Relaxed structures: Ca2AsI

In Ca2AsI, every I atom was replaced by Cl or Br. Each began in the structure of Ca2AsI, and the atoms and the lattice relaxed within its symmetry.

Ca2AsI (R-3m), relaxed in PBEsol (VASP):
{"group": "R-3m", "cell": {"a": 4.334, "c": 22.048}, "sites": [["As", "3b", 0, 0, 0.5], ["Ca", "6c", 0, 0, 0.232], ["I", "3a", 0, 0, 0]]}

Ca2AsI (R-3m), relaxed in LDA (GPAW):
{"group": "R-3m", "cell": {"a": 4.276, "c": 21.65}, "sites": [["As", "3b", 0, 0, 0.5], ["Ca", "6c", 0, 0, 0.2326], ["I", "3a", 0, 0, 0]]}

Ca2AsI (R-3m), relaxed in PBEsol+D3 (SIESTA):
{"group": "R-3m", "cell": {"a": 4.297, "c": 21.583}, "sites": [["As", "3b", 0, 0, 0.5], ["Ca", "6c", 0, 0, 0.2329], ["I", "3a", 0, 0, 0]]}

Ca2AsCl (R-3m), relaxed in LDA (GPAW):
{"group": "R-3m", "cell": {"a": 4.164, "c": 19.519}, "sites": [["As", "3b", 0, 0, 0.5], ["Ca", "6c", 0, 0, 0.2419], ["Cl", "3a", 0, 0, 0]]}

Ca2AsCl (R-3m), relaxed in PBEsol+D3 (SIESTA):
{"group": "R-3m", "cell": {"a": 4.209, "c": 19.545}, "sites": [["As", "3b", 0, 0, 0.5], ["Ca", "6c", 0, 0, 0.2417], ["Cl", "3a", 0, 0, 0]]}

Ca2AsBr (R-3m), relaxed in LDA (GPAW):
{"group": "R-3m", "cell": {"a": 4.209, "c": 20.428}, "sites": [["As", "3b", 0, 0, 0.5], ["Br", "3a", 0, 0, 0], ["Ca", "6c", 0, 0, 0.2379]]}

Ca2AsBr (R-3m), relaxed in PBEsol+D3 (SIESTA):
{"group": "R-3m", "cell": {"a": 4.243, "c": 20.379}, "sites": [["As", "3b", 0, 0, 0.5], ["Br", "3a", 0, 0, 0], ["Ca", "6c", 0, 0, 0.2379]]}

Ca2AsBr (R-3m), held on the lattice of Ca2AsI, relaxed in PBEsol (VASP):
{"group": "R-3m", "cell": {"a": 4.334, "c": 22.048}, "sites": [["As", "3b", 0, 0, 0.5], ["Br", "3a", 0, 0, 0], ["Ca", "6c", 0, 0, 0.2343]]}

Ca2AsBr (R-3m), held on the lattice of Ca2AsI, relaxed in LDA (GPAW):
{"group": "R-3m", "cell": {"a": 4.276, "c": 21.651}, "sites": [["As", "3b", 0, 0, 0.5], ["Br", "3a", 0, 0, 0], ["Ca", "6c", 0, 0, 0.2351]]}

Ca2AsBr (R-3m), held on the lattice of Ca2AsI, relaxed in PBEsol+D3 (SIESTA):
{"group": "R-3m", "cell": {"a": 4.297, "c": 21.585}, "sites": [["As", "3b", 0, 0, 0.5], ["Br", "3a", 0, 0, 0], ["Ca", "6c", 0, 0, 0.2357]]}
